Relaxed structures: La5Sn3

Biaxial strain was applied to La5Sn3 in the (10-10) plane. Positive strain is tensile. The atoms and the rest of the lattice relaxed, so that the only stress is the imposed one.

La5Sn3 (P63/mcm), +1% biaxial strain in the (10-10) plane, relaxed in PBEsol (VASP):
{"group": "Cmcm", "cell": {"a": 16.214, "b": 9.527, "c": 6.879}, "sites": [["La", "4c", 0, 0.2497, 0.75], ["La", "8e", 0.1669, 0.5, 0], ["La", "8g", 0.1234, 0.1225, 0.25], ["Sn", "4c", 0, 0.3898, 0.25], ["Sn", "8g", 0.196, 0.1962, 0.75]]}

La5Sn3 (P63/mcm), +2% biaxial strain in the (10-10) plane, relaxed in PBEsol (VASP):
{"group": "Cmcm", "cell": {"a": 16.098, "b": 9.622, "c": 6.947}, "sites": [["La", "4c", 0, 0.2517, 0.75], ["La", "8e", 0.1671, 0.5, 0], ["La", "8g", 0.1232, 0.1215, 0.25], ["Sn", "4c", 0, 0.3888, 0.25], ["Sn", "8g", 0.1965, 0.1967, 0.75]]}

La5Sn3 (P63/mcm), +3% biaxial strain in the (10-10) plane, relaxed in PBEsol (VASP):
{"group": "Cmcm", "cell": {"a": 15.987, "b": 9.716, "c": 7.015}, "sites": [["La", "4c", 0, 0.2539, 0.75], ["La", "8e", 0.1673, 0.5, 0], ["La", "8g", 0.123, 0.1208, 0.25], ["Sn", "4c", 0, 0.388, 0.25], ["Sn", "8g", 0.197, 0.1969, 0.75]]}

La5Sn3 (P63/mcm), +3% biaxial strain in the (10-10) plane, other dimensions held, relaxed in PBEsol (VASP):
{"group": "Cmcm", "cell": {"a": 16.338, "b": 9.716, "c": 7.015}, "sites": [["La", "4c", 0, 0.2528, 0.75], ["La", "8e", 0.1668, 0.5, 0], ["La", "8g", 0.1246, 0.1234, 0.25], ["Sn", "4c", 0, 0.3879, 0.25], ["Sn", "8g", 0.1955, 0.1953, 0.75]]}
